Computed properties of ScLaBiRuO6 (R3)

ScLaBiRuO6 was built from ScBi2FeO6 (R3; itself made from BiFeO3 by substitution) by replacing 50% of the Bi by La in an ordered pattern, then replacing Fe by Ru.

We optimised the atoms and lattice with plane-wave PBEsol in VASP, keeping the symmetry. For comparison we relaxed it with the machine-learned potential CHGNet 0.3.0.

Computing times, on virtual CPUs of a shared server
Method | k-points | One run
PBEsol (VASP) | 7×7×7 | 2.6 min on 6 CPUs
r2SCAN+rVV10 (VASP) | 7×7×7 | 8.9 min on 4 CPUs
CHGNet 0.3.0 | n/a | under 1 s on 1 CPU
One run is the wall time to compute the 10-atom cell from scratch, at fixed geometry with those k-points, plus any analysis of its bands, orbitals and charges, which differs between methods.

PBEsol often misses the gap of magnetic compounds like this one. The density of states is a broadened average over interpolated bands, and can be 20% or more from the value at the Fermi level itself. The spins were started parallel, and another order may lie lower.

{"space_group": "R3 (No. 146, hexagonal axes)", "abc_angstrom": [5.718, 5.718, 13.308], "angles": [90, 90, 120], "sites": [["O", "9b", 0.318, 0.243, 0.1275], ["O", "9b", 0.0769, 0.3284, 0.2975], ["Sc", "3a", 0, 0, 0.7164], ["Ru", "3a", 0, 0, 0.2161], ["La", "3a", 0, 0, 0.4609], ["Bi", "3a", 0, 0, 0.9855]]}

Property | PBEsol | CHGNet 0.3.0
Formation energy (eV/atom) | −2.312 | n/a
Spin moment per atom (μB) | 0.10 | n/a
Volume per atom (Å³) | 12.56 | 13.30
Bulk modulus (GPa) | n/a | 112
Density of states at E_F (states/eV per atom) | 0.42 | n/a

It has no band gap in PBEsol, and the states at the Fermi level are mainly Ru d.

At 0 K, CHGNet 0.3.0 finds a vibration that is very soft or unstable.